Relaxed structures: Nb2WAlC2

One point defect at a time was put into Nb2WAlC2: Nb vacancy (site 4 of 4); W vacancy (6-fold site). The perfect cell has 48 atoms. Its lattice was held, and the atoms relaxed.

Nb2WAlC2 (P3m1), relaxed in r2SCAN+SOC:
{"group": "P3m1", "cell": {"a": 3.081, "c": 19.089}, "sites": [["Al", "1a", 0, 0, 0.2475], ["Al", "1a", 0, 0, 0.7491], ["C", "1b", "1/3", "2/3", 0.5645], ["C", "1b", "1/3", "2/3", 0.9336], ["C", "1c", "2/3", "1/3", 0.0736], ["C", "1c", "2/3", "1/3", 0.4324], ["Nb", "1a", 0, 0, 0.0023], ["Nb", "1b", "1/3", "2/3", 0.3667], ["Nb", "1c", "2/3", "1/3", 0.6302], ["Nb", "1c", "2/3", "1/3", 0.8675], ["W", "1a", 0, 0, 0.4984], ["W", "1b", "1/3", "2/3", 0.1342]]}

A neutral Nb vacancy (site 4 of 4) in Nb2WAlC2 (P3m1), 48-atom cell, relaxed in r2SCAN:
{"group": "P3m1", "cell": {"a": 6.162, "c": 19.094}, "sites": [["Al", "1a", 0, 0, 0.2462], ["Al", "1a", 0, 0, 0.7503], ["Al", "3d", 0.0024, 0.5012, 0.246], ["Al", "3d", 0.5033, 0.0066, 0.7507], ["C", "1b", "1/3", "2/3", 0.0737], ["C", "1b", "1/3", "2/3", 0.4291], ["C", "1c", "2/3", "1/3", 0.5625], ["C", "1c", "2/3", "1/3", 0.9346], ["C", "3d", 0.1662, 0.3323, 0.5657], ["C", "3d", 0.17, 0.3399, 0.9314], ["C", "3d", 0.3289, 0.1644, 0.0721], ["C", "3d", 0.334, 0.167, 0.4331], ["Nb", "1b", "1/3", "2/3", 0.6324], ["Nb", "1b", "1/3", "2/3", 0.8665], ["Nb", "1c", "2/3", "1/3", 0.3669], ["Nb", "3d", 0.1668, 0.3337, 0.3657], ["Nb", "3d", 0.329, 0.1645, 0.8709], ["Nb", "3d", 0.3329, 0.1665, 0.6302], ["Nb", "3d", 0.5009, 0.0018, 0.0036], ["W", "1a", 0, 0, 0.4965], ["W", "1c", "2/3", "1/3", 0.1371], ["W", "3d", 0.0154, 0.5077, 0.4995], ["W", "3d", 0.1634, 0.3267, 0.1318]]}

A neutral Nb vacancy (site 4 of 4) in Nb2WAlC2 (P3m1), 48-atom cell, relaxed in PBEsol:
{"group": "P3m1", "cell": {"a": 6.132, "c": 18.983}, "sites": [["Al", "1a", 0, 0, 0.2466], ["Al", "1a", 0, 0, 0.7506], ["Al", "3d", 0.0019, 0.5009, 0.2461], ["Al", "3d", 0.5021, 0.0042, 0.7509], ["C", "1b", "1/3", "2/3", 0.0733], ["C", "1b", "1/3", "2/3", 0.4307], ["C", "1c", "2/3", "1/3", 0.5638], ["C", "1c", "2/3", "1/3", 0.9343], ["C", "3d", 0.1666, 0.3332, 0.5656], ["C", "3d", 0.1688, 0.3375, 0.9319], ["C", "3d", 0.3276, 0.1638, 0.0715], ["C", "3d", 0.3338, 0.1669, 0.4325], ["Nb", "1b", "1/3", "2/3", 0.6311], ["Nb", "1b", "1/3", "2/3", 0.8672], ["Nb", "1c", "2/3", "1/3", 0.3666], ["Nb", "3d", 0.1671, 0.3342, 0.3665], ["Nb", "3d", 0.3294, 0.1647, 0.8708], ["Nb", "3d", 0.3331, 0.1665, 0.6302], ["Nb", "3d", 0.5008, 0.0015, 0.0033], ["W", "1a", 0, 0, 0.4982], ["W", "1c", "2/3", "1/3", 0.1359], ["W", "3d", 0.0071, 0.5036, 0.4989], ["W", "3d", 0.1634, 0.3268, 0.1316]]}

A neutral Nb vacancy (site 4 of 4) in Nb2WAlC2 (P3m1), 48-atom cell, relaxed in r2SCAN+SOC:
{"group": "P3m1", "cell": {"a": 6.162, "c": 19.089}, "sites": [["Al", "1a", 0, 0, 0.2463], ["Al", "1a", 0, 0, 0.7502], ["Al", "3d", 0.0023, 0.5011, 0.2461], ["Al", "3d", 0.5033, 0.0066, 0.7507], ["C", "1b", "1/3", "2/3", 0.0737], ["C", "1b", "1/3", "2/3", 0.4288], ["C", "1c", "2/3", "1/3", 0.5623], ["C", "1c", "2/3", "1/3", 0.9345], ["C", "3d", 0.166, 0.332, 0.5657], ["C", "3d", 0.17, 0.34, 0.9314], ["C", "3d", 0.3293, 0.1646, 0.0722], ["C", "3d", 0.3341, 0.1671, 0.4333], ["Nb", "1b", "1/3", "2/3", 0.6325], ["Nb", "1b", "1/3", "2/3", 0.8663], ["Nb", "1c", "2/3", "1/3", 0.3671], ["Nb", "3d", 0.1666, 0.3332, 0.3656], ["Nb", "3d", 0.329, 0.1645, 0.8708], ["Nb", "3d", 0.333, 0.1665, 0.6302], ["Nb", "3d", 0.5008, 0.0016, 0.0034], ["W", "1a", 0, 0, 0.4962], ["W", "1c", "2/3", "1/3", 0.1371], ["W", "3d", 0.0168, 0.5084, 0.4996], ["W", "3d", 0.1633, 0.3267, 0.1318]]}

A neutral W vacancy (6-fold site) in Nb2WAlC2 (P3m1), 48-atom cell, relaxed in r2SCAN:
{"group": "P3m1", "cell": {"a": 6.162, "c": 19.094}, "sites": [["Al", "1b", "1/3", "2/3", 0.2488], ["Al", "1b", "1/3", "2/3", 0.7476], ["Al", "3d", 0.3288, 0.1644, 0.7473], ["Al", "3d", 0.3393, 0.1696, 0.2493], ["C", "1a", 0, 0, 0.5639], ["C", "1a", 0, 0, 0.9337], ["C", "1c", "2/3", "1/3", 0.0737], ["C", "1c", "2/3", "1/3", 0.4329], ["C", "3d", 0.1643, 0.3286, 0.4325], ["C", "3d", 0.1664, 0.3328, 0.0741], ["C", "3d", 0.5001, 0.0001, 0.9336], ["C", "3d", 0.502, 0.0041, 0.5638], ["Nb", "1a", 0, 0, 0.3643], ["Nb", "1b", "1/3", "2/3", 0.0024], ["Nb", "1c", "2/3", "1/3", 0.632], ["Nb", "1c", "2/3", "1/3", 0.8668], ["Nb", "3d", 0.0045, 0.5023, 0.3695], ["Nb", "3d", 0.1667, 0.3333, 0.8673], ["Nb", "3d", 0.1688, 0.3375, 0.6269], ["Nb", "3d", 0.3334, 0.1667, 0.0024], ["W", "1a", 0, 0, 0.1357], ["W", "3d", 0.3335, 0.1668, 0.4986], ["W", "3d", 0.5007, 0.0014, 0.1346]]}

A neutral W vacancy (6-fold site) in Nb2WAlC2 (P3m1), 48-atom cell, relaxed in PBEsol:
{"group": "P3m1", "cell": {"a": 6.132, "c": 18.983}, "sites": [["Al", "1a", 0, 0, 0.2492], ["Al", "1a", 0, 0, 0.7476], ["Al", "3d", 0.0044, 0.5022, 0.2497], ["Al", "3d", 0.5019, 0.0037, 0.7473], ["C", "1b", "1/3", "2/3", 0.0734], ["C", "1b", "1/3", "2/3", 0.4327], ["C", "1c", "2/3", "1/3", 0.5642], ["C", "1c", "2/3", "1/3", 0.9333], ["C", "3d", 0.1667, 0.3335, 0.9332], ["C", "3d", 0.1676, 0.3352, 0.5638], ["C", "3d", 0.3337, 0.1669, 0.0737], ["C", "3d", 0.3357, 0.1679, 0.4329], ["Nb", "1a", 0, 0, 0.0022], ["Nb", "1b", "1/3", "2/3", 0.6315], ["Nb", "1b", "1/3", "2/3", 0.867], ["Nb", "1c", "2/3", "1/3", 0.3652], ["Nb", "3d", 0.0001, 0.5, 0.0022], ["Nb", "3d", 0.1646, 0.3291, 0.3697], ["Nb", "3d", 0.3296, 0.1648, 0.6269], ["Nb", "3d", 0.3334, 0.1667, 0.8675], ["W", "1c", "2/3", "1/3", 0.1353], ["W", "3d", 0.0007, 0.5003, 0.4987], ["W", "3d", 0.1671, 0.3342, 0.1345]]}

A neutral W vacancy (6-fold site) in Nb2WAlC2 (P3m1), 48-atom cell, relaxed in r2SCAN+SOC:
{"group": "P3m1", "cell": {"a": 6.162, "c": 19.089}, "sites": [["Al", "1a", 0, 0, 0.249], ["Al", "1a", 0, 0, 0.7476], ["Al", "3d", 0.0061, 0.5031, 0.2494], ["Al", "3d", 0.5023, 0.0046, 0.7473], ["C", "1b", "1/3", "2/3", 0.0737], ["C", "1b", "1/3", "2/3", 0.4329], ["C", "1c", "2/3", "1/3", 0.5639], ["C", "1c", "2/3", "1/3", 0.9335], ["C", "3d", 0.1667, 0.3335, 0.9334], ["C", "3d", 0.1688, 0.3376, 0.5638], ["C", "3d", 0.3339, 0.167, 0.0741], ["C", "3d", 0.3382, 0.1691, 0.4325], ["Nb", "1a", 0, 0, 0.0023], ["Nb", "1b", "1/3", "2/3", 0.632], ["Nb", "1b", "1/3", "2/3", 0.8667], ["Nb", "1c", "2/3", "1/3", 0.3642], ["Nb", "3d", 0.0001, 0.5, 0.0022], ["Nb", "3d", 0.1644, 0.3287, 0.3696], ["Nb", "3d", 0.3291, 0.1646, 0.6268], ["Nb", "3d", 0.3334, 0.1667, 0.8673], ["W", "1c", "2/3", "1/3", 0.1359], ["W", "3d", 0.0003, 0.5001, 0.4986], ["W", "3d", 0.1674, 0.3348, 0.1348]]}
